Relaxed structures: Y2RuNiGa4

In Y2RuNiGa4, one Y atom in 8 (next to 10 Ga and 3 Ni) was replaced by La or Ta. All runs used one cell of 32 atoms, in which the atoms and the lattice relaxed.

Y2RuNiGa4 (Amm2), relaxed in r2SCAN:
{"group": "Amm2", "cell": {"a": 6.868, "b": 4.105, "c": 10.081}, "sites": [["Ga", "4c", 0.1869, 0, 0.2763], ["Ga", "4c", 0.295, 0, 0.5733], ["Ni", "2a", 0, 0, 0.713], ["Ru", "2b", 0.5, 0, 0.1337], ["Y", "2a", 0, 0, 0.9927], ["Y", "2b", 0.5, 0, 0.8536]]}

Y2RuNiGa4 (Amm2), relaxed in PBEsol:
{"group": "Amm2", "cell": {"a": 6.813, "b": 4.103, "c": 9.897}, "sites": [["Ga", "4c", 0.1878, 0, 0.2801], ["Ga", "4c", 0.2945, 0, 0.5693], ["Ni", "2a", 0, 0, 0.7144], ["Ru", "2b", 0.5, 0, 0.1327], ["Y", "2a", 0, 0, 0.9951], ["Y", "2b", 0.5, 0, 0.8512]]}

Y2RuNiGa4 (Amm2), relaxed in r2SCAN+SOC:
{"group": "Amm2", "cell": {"a": 6.871, "b": 4.105, "c": 10.077}, "sites": [["Ga", "4c", 0.1869, 0, 0.2763], ["Ga", "4c", 0.295, 0, 0.5734], ["Ni", "2a", 0, 0, 0.713], ["Ru", "2b", 0.5, 0, 0.1337], ["Y", "2a", 0, 0, 0.9927], ["Y", "2b", 0.5, 0, 0.8536]]}

Y2RuNiGa4 (Amm2), relaxed in HSE06:
{"group": "Amm2", "cell": {"a": 6.921, "b": 4.105, "c": 10.026}, "sites": [["Ga", "4c", 0.1876, 0, 0.2754], ["Ga", "4c", 0.2948, 0, 0.5744], ["Ni", "2a", 0, 0, 0.7122], ["Ru", "2b", 0.5, 0, 0.1344], ["Y", "2a", 0, 0, 0.9913], ["Y", "2b", 0.5, 0, 0.8548]]}

Y2RuNiGa4 (Amm2), relaxed in HSEsol:
{"group": "Amm2", "cell": {"a": 6.85, "b": 4.074, "c": 9.897}, "sites": [["Ga", "4c", 0.1871, 0, 0.2762], ["Ga", "4c", 0.2939, 0, 0.5738], ["Ni", "2a", 0, 0, 0.7127], ["Ru", "2b", 0.5, 0, 0.1337], ["Y", "2a", 0, 0, 0.9918], ["Y", "2b", 0.5, 0, 0.8542]]}

La substituting for Y (next to 10 Ga and 3 Ni) in Y2RuNiGa4 (Amm2), 1 in 8, relaxed in r2SCAN:
{"group": "Cmm2", "cell": {"a": 8.212, "b": 13.81, "c": 10.183}, "sites": [["Ga", "4e", 0, 0.0932, 0.7188], ["Ga", "4e", 0, 0.1483, 0.4281], ["Ga", "4e", 0, 0.3529, 0.4257], ["Ga", "4e", 0, 0.4055, 0.7245], ["Ga", "8f", 0.2436, 0.3509, 0.9215], ["Ga", "8f", 0.2479, 0.4061, 0.2299], ["La", "2a", 0, 0, 0.0093], ["Ni", "2a", 0, 0, 0.2939], ["Ni", "2b", 0, 0.5, 0.2898], ["Ni", "4d", 0.2476, 0.5, 0.7851], ["Ru", "4c", 0.25, 0.25, 0.367], ["Ru", "4e", 0, 0.2466, 0.8632], ["Y", "2b", 0, 0.5, 0.01], ["Y", "4c", 0.25, 0.25, 0.6437], ["Y", "4d", 0.2496, 0.5, 0.5088], ["Y", "4e", 0, 0.2509, 0.1462]]}

La substituting for Y (next to 10 Ga and 3 Ni) in Y2RuNiGa4 (Amm2), 1 in 8, relaxed in PBEsol:
{"group": "Cmm2", "cell": {"a": 8.221, "b": 13.703, "c": 9.961}, "sites": [["Ga", "4e", 0, 0.0935, 0.715], ["Ga", "4e", 0, 0.1481, 0.4315], ["Ga", "4e", 0, 0.353, 0.4299], ["Ga", "4e", 0, 0.4052, 0.7208], ["Ga", "8f", 0.2436, 0.351, 0.9272], ["Ga", "8f", 0.2472, 0.4055, 0.2247], ["La", "2a", 0, 0, 0.0067], ["Ni", "2a", 0, 0, 0.2905], ["Ni", "2b", 0, 0.5, 0.2883], ["Ni", "4d", 0.2479, 0.5, 0.7839], ["Ru", "4c", 0.25, 0.25, 0.3683], ["Ru", "4e", 0, 0.2464, 0.8644], ["Y", "2b", 0, 0.5, 0.0076], ["Y", "4c", 0.25, 0.25, 0.6468], ["Y", "4d", 0.2497, 0.5, 0.5056], ["Y", "4e", 0, 0.2501, 0.1488]]}

La substituting for Y (next to 10 Ga and 3 Ni) in Y2RuNiGa4 (Amm2), 1 in 8, relaxed in HSE06:
{"group": "Cmm2", "cell": {"a": 8.222, "b": 13.911, "c": 10.113}, "sites": [["Ga", "4e", 0, 0.0937, 0.7208], ["Ga", "4e", 0, 0.1487, 0.4266], ["Ga", "4e", 0, 0.3531, 0.425], ["Ga", "4e", 0, 0.4051, 0.7243], ["Ga", "8f", 0.2445, 0.3511, 0.9213], ["Ga", "8f", 0.2477, 0.4056, 0.2302], ["La", "2a", 0, 0, 0.011], ["Ni", "2a", 0, 0, 0.2952], ["Ni", "2b", 0, 0.5, 0.29], ["Ni", "4d", 0.2473, 0.5, 0.7854], ["Ru", "4c", 0.25, 0.25, 0.3663], ["Ru", "4e", 0, 0.2473, 0.8628], ["Y", "2b", 0, 0.5, 0.0103], ["Y", "4c", 0.25, 0.25, 0.6429], ["Y", "4d", 0.2499, 0.5, 0.5098], ["Y", "4e", 0, 0.2511, 0.1453]]}

La substituting for Y (next to 10 Ga and 3 Ni) in Y2RuNiGa4 (Amm2), 1 in 8, relaxed in HSEsol:
{"group": "Cmm2", "cell": {"a": 8.163, "b": 13.765, "c": 9.983}, "sites": [["Ga", "4e", 0, 0.0934, 0.72], ["Ga", "4e", 0, 0.1483, 0.4273], ["Ga", "4e", 0, 0.3534, 0.4257], ["Ga", "4e", 0, 0.4055, 0.7235], ["Ga", "8f", 0.2446, 0.3514, 0.9221], ["Ga", "8f", 0.2473, 0.4059, 0.2294], ["La", "2a", 0, 0, 0.0108], ["Ni", "2a", 0, 0, 0.2943], ["Ni", "2b", 0, 0.5, 0.2894], ["Ni", "4d", 0.2475, 0.5, 0.7851], ["Ru", "4c", 0.25, 0.25, 0.367], ["Ru", "4e", 0, 0.2474, 0.8634], ["Y", "2b", 0, 0.5, 0.0097], ["Y", "4c", 0.25, 0.25, 0.6435], ["Y", "4d", 0.25, 0.5, 0.5091], ["Y", "4e", 0, 0.2509, 0.1459]]}

Ta substituting for Y (next to 10 Ga and 3 Ni) in Y2RuNiGa4 (Amm2), 1 in 8, relaxed in r2SCAN:
{"group": "Cmm2", "cell": {"a": 8.223, "b": 13.443, "c": 10.009}, "sites": [["Ga", "4e", 0, 0.0947, 0.73], ["Ga", "4e", 0, 0.1467, 0.4244], ["Ga", "4e", 0, 0.3511, 0.4336], ["Ga", "4e", 0, 0.4077, 0.7184], ["Ga", "8f", 0.2371, 0.1442, 0.9385], ["Ga", "8f", 0.2499, 0.0934, 0.2132], ["Ni", "2a", 0, 0, 0.2662], ["Ni", "2b", 0, 0.5, 0.284], ["Ni", "4d", 0.2457, 0, 0.7897], ["Ru", "4c", 0.25, 0.25, 0.3637], ["Ru", "4e", 0, 0.2563, 0.8707], ["Ta", "2a", 0, 0, 0.0042], ["Y", "2b", 0, 0.5, 0.0009], ["Y", "4c", 0.25, 0.25, 0.6524], ["Y", "4d", 0.2481, 0, 0.5035], ["Y", "4e", 0, 0.2471, 0.148]]}

Ta substituting for Y (next to 10 Ga and 3 Ni) in Y2RuNiGa4 (Amm2), 1 in 8, relaxed in PBEsol:
{"group": "Cmm2", "cell": {"a": 8.195, "b": 13.377, "c": 9.861}, "sites": [["Ga", "4e", 0, 0.0953, 0.7256], ["Ga", "4e", 0, 0.1461, 0.4283], ["Ga", "4e", 0, 0.3515, 0.4354], ["Ga", "4e", 0, 0.4074, 0.7163], ["Ga", "8f", 0.2381, 0.1444, 0.9396], ["Ga", "8f", 0.25, 0.4062, 0.212], ["Ni", "2a", 0, 0, 0.2668], ["Ni", "2b", 0, 0.5, 0.2834], ["Ni", "4d", 0.2451, 0, 0.7891], ["Ru", "4c", 0.25, 0.25, 0.3647], ["Ru", "4e", 0, 0.256, 0.8711], ["Ta", "2a", 0, 0, 0.0019], ["Y", "2b", 0, 0.5, 0.9999], ["Y", "4c", 0.25, 0.25, 0.6533], ["Y", "4d", 0.2488, 0, 0.5027], ["Y", "4e", 0, 0.2471, 0.1497]]}

Ta substituting for Y (next to 10 Ga and 3 Ni) in Y2RuNiGa4 (Amm2), 1 in 8, relaxed in r2SCAN+SOC:
{"group": "Cmm2", "cell": {"a": 8.225, "b": 13.443, "c": 10.007}, "sites": [["Ga", "4e", 0, 0.0948, 0.7301], ["Ga", "4e", 0, 0.1467, 0.4244], ["Ga", "4e", 0, 0.3511, 0.4335], ["Ga", "4e", 0, 0.4078, 0.7183], ["Ga", "8f", 0.237, 0.1442, 0.9384], ["Ga", "8f", 0.2499, 0.0934, 0.2133], ["Ni", "2a", 0, 0, 0.2662], ["Ni", "2b", 0, 0.5, 0.2838], ["Ni", "4d", 0.2456, 0, 0.7897], ["Ru", "4c", 0.25, 0.25, 0.3637], ["Ru", "4e", 0, 0.2565, 0.8707], ["Ta", "2a", 0, 0, 0.0043], ["Y", "2b", 0, 0.5, 0.0008], ["Y", "4c", 0.25, 0.25, 0.6525], ["Y", "4d", 0.2481, 0, 0.5035], ["Y", "4e", 0, 0.2471, 0.148]]}

Ta substituting for Y (next to 10 Ga and 3 Ni) in Y2RuNiGa4 (Amm2), 1 in 8, relaxed in HSE06:
{"group": "Cmm2", "cell": {"a": 8.221, "b": 13.506, "c": 9.995}, "sites": [["Ga", "4e", 0, 0.095, 0.7318], ["Ga", "4e", 0, 0.1468, 0.4238], ["Ga", "4e", 0, 0.3507, 0.4325], ["Ga", "4e", 0, 0.4073, 0.7196], ["Ga", "8f", 0.2368, 0.1442, 0.9371], ["Ga", "8f", 0.2482, 0.0937, 0.2138], ["Ni", "2a", 0, 0, 0.2699], ["Ni", "2b", 0, 0.5, 0.284], ["Ni", "4d", 0.2464, 0, 0.7897], ["Ru", "4c", 0.25, 0.25, 0.3619], ["Ru", "4e", 0, 0.2561, 0.8701], ["Ta", "2a", 0, 0, 0.0065], ["Y", "2b", 0, 0.5, 0.0017], ["Y", "4c", 0.25, 0.25, 0.6518], ["Y", "4d", 0.2488, 0, 0.5043], ["Y", "4e", 0, 0.2473, 0.147]]}

Ta substituting for Y (next to 10 Ga and 3 Ni) in Y2RuNiGa4 (Amm2), 1 in 8, relaxed in HSEsol:
{"group": "Cmm2", "cell": {"a": 8.152, "b": 13.38, "c": 9.88}, "sites": [["Ga", "4e", 0, 0.0948, 0.7309], ["Ga", "4e", 0, 0.1464, 0.4246], ["Ga", "4e", 0, 0.351, 0.4329], ["Ga", "4e", 0, 0.4075, 0.7191], ["Ga", "8f", 0.2372, 0.144, 0.9372], ["Ga", "8f", 0.2481, 0.0935, 0.2133], ["Ni", "2a", 0, 0, 0.2703], ["Ni", "2b", 0, 0.5, 0.2839], ["Ni", "4d", 0.2464, 0, 0.7893], ["Ru", "4c", 0.25, 0.25, 0.3624], ["Ru", "4e", 0, 0.2561, 0.8706], ["Ta", "2a", 0, 0, 0.006], ["Y", "2b", 0, 0.5, 0.0015], ["Y", "4c", 0.25, 0.25, 0.6521], ["Y", "4d", 0.249, 0, 0.5041], ["Y", "4e", 0, 0.2474, 0.1475]]}
